Computed properties of Hg3ZnTe4 (I-42m)

The starting structure is a calculated one from the Alexandria database (agm003561411).

How was it computed?
Structure relaxed by r2SCAN in our DFT code. Also run on that structure: the hybrid HSE06 (our DFT code). Relaxed separately: PBEsol (our DFT code) and the machine-learned potential SevenNet-0.

Computing times, on virtual CPUs of a shared AMD EPYC server
Method | k-points | One run
r2SCAN (our DFT code) | 5×5×5 | 1.7 min on 1 CPU
r2SCAN (VASP) | 5×5×5 | not given
PBEsol (our DFT code) | 5×5×5 | 46 s on 1 CPU
r2SCAN+D3(BJ)-ATM (our DFT code) | 5×5×5 | 50 s on 1 CPU
HSE06 (our DFT code) | 3×3×3 | 78 s on 2 CPUs
SevenNet-0 | n/a | under 1 s on 1 CPU
One run is the wall time to compute the 8-atom cell from scratch, at fixed geometry with those k-points, plus any analysis of its bands, orbitals and charges, which differs between methods. Semilocal runs correct the energies, forces and stresses of HSE06 (our DFT code) for a coarse k-mesh, and a single run's time leaves them out.

Spin-orbit coupling is left out of the properties listed below, though the crystal holds Hg and Te. The HSE06 k-mesh is coarse, which can put its gap about 0.1 eV off.

Where are the atoms?
The crystal is tetragonal (I-42m). Its primitive cell in extended XYZ format, in Å:
8
Lattice="-3.2276 3.2276 6.4487 3.2276 -3.2276 6.4487 3.2276 3.2276 -6.4487" pbc="T T T"
Zn 0 0 6.449
Te 1.531 -1.531 4.907
Te 1.697 1.697 1.541
Te -1.531 1.531 4.907
Te 1.531 1.531 7.99
Hg 0 0 0
Hg 3.228 0 3.224
Hg 0 3.228 3.224

Zn has 4 Te at 2.66 Å; Hg has 4 Te at 2.84 to 2.85 Å.

What does the calculation predict?
Band gap (eV): r2SCAN gives 0.00, HSE06 gives 0.41, PBEsol gives 0.00
Formation energy (eV/atom): r2SCAN gives −0.286, PBEsol gives −0.207, SevenNet-0 gives −0.259
Volume per atom (Å³): r2SCAN gives 33.59, PBEsol gives 32.68, SevenNet-0 gives 34.88
Bulk modulus (GPa): PBEsol gives 44, SevenNet-0 gives 37
Harmonic-mean electron mass (m_e): HSE06 gives 0.030
Harmonic-mean hole mass (m_e): HSE06 gives 0.08
Shear modulus (GPa): PBEsol gives 16, SevenNet-0 gives 10
Debye temperature from elasticity (K): PBEsol gives 153, SevenNet-0 gives 123

It has no band gap in r2SCAN.

What is known of its stability?
At 0 K, PBEsol finds no imaginary vibration at the zone centre.